Computed properties of PdB2SiO6 (R-3)

PdB2SiO6 was built from NiB2SiO6 (R-3) by replacing Ni by Pd.

How was it computed?
The geometry is from r2SCAN (VASP, 520 eV cutoff) under symmetry constraints. Values from the machine-learned potential CHGNet 0.3.0 and GAM (VASP) follow a separate relaxation.

Computing times, on virtual CPUs of a shared Intel Xeon server
Method | k-points | One run
r2SCAN (VASP) | 9×9×9 | not given
GAM (VASP) | 9×9×9 | not given
CHGNet 0.3.0 | n/a | under 1 s on 1 CPU
PBEsol+DMFT (w2dynamics) | 10×10×10 | 8.7 min on 8 CPUs
One run is the wall time to compute the 10-atom cell from scratch, at fixed geometry with those k-points, plus any analysis of its bands, orbitals and charges, which differs between methods. DMFT's k-points and times are for primitive cells, which can have fewer atoms, and one run covers its bands and all the iterations of its loop.

GAM is a nonseparable gradient functional of the Minnesota family, made for molecules, including those with transition metals. The density of states is a broadened average over interpolated bands, and can be 20% or more from the value at the Fermi level itself.

Where are the atoms?
The crystal is trigonal, R-3 (No. 148, hexagonal axes), with a = 4.578 Å, c = 14.533 Å. Its sites are B 6c (0, 0, 0.2361); O 18f (0.0512, 0.3227, 0.2379); Si 3b (0, 0, 1/2); Pd 3a (0, 0, 0).

What does the calculation predict?
Property | Method and value
Formation energy (eV/atom) | r2SCAN gives −2.093, GAM gives −1.588
Volume per atom (Å³) | r2SCAN gives 8.79, CHGNet 0.3.0 gives 9.09, GAM gives 9.29
Bulk modulus (GPa) | CHGNet 0.3.0 gives 166
Density of states at E_F (states/eV per atom) | r2SCAN gives 1.00, GAM gives 0.99

It has no band gap in r2SCAN, and the states at the Fermi level are mainly Pd d and O p. The hybrid HSE06 in the program VASP has no result, as it failed a test of convergence. Dynamical mean-field theory (PBEsol+DMFT in w2dynamics; U = 5.2 eV and J = 0.7 eV on Pd d; a static U of 8 eV on O p) describes the paramagnet at 600 K. Such results depend on U and J, and a gap is typically 0.6 eV off. The paramagnet is an insulator, whose states are 56% Pd d just below the gap and 86% just above. It has a gap of about 3.2 eV and unscreened d moments of up to 1.7 μB.

What is known of its stability?
At 0 K, CHGNet 0.3.0 finds no imaginary vibration in a supercell of 80 atoms.